Relaxed structures: TiNiGeSi

In TiNiGeSi, every Ti atom was replaced by Hf or Ta. Each began in the structure of TiNiGeSi, and the atoms and the lattice relaxed within its symmetry.

HfNiGeSi (Pm), held on the lattice of TiNiGeSi, relaxed in PBEsol (GPAW):
{"group": "Pm", "cell": {"a": 5.944, "b": 2.892, "c": 6.495, "beta": 91.45}, "sites": [["Ge", "1a", 0.1767, 0, 0.5098], ["Ge", "1b", 0.8108, 0.5, 0.4008], ["Hf", "1b", 0.5052, 0.5, 0.6951], ["Hf", "1b", 0.99, 0.5, 0.8136], ["Ni", "1a", 0.0232, 0, 0.1733], ["Ni", "1a", 0.4934, 0, 0.3148], ["Si", "1a", 0.6763, 0, 0.0104], ["Si", "1b", 0.3244, 0.5, 0.0823]]}
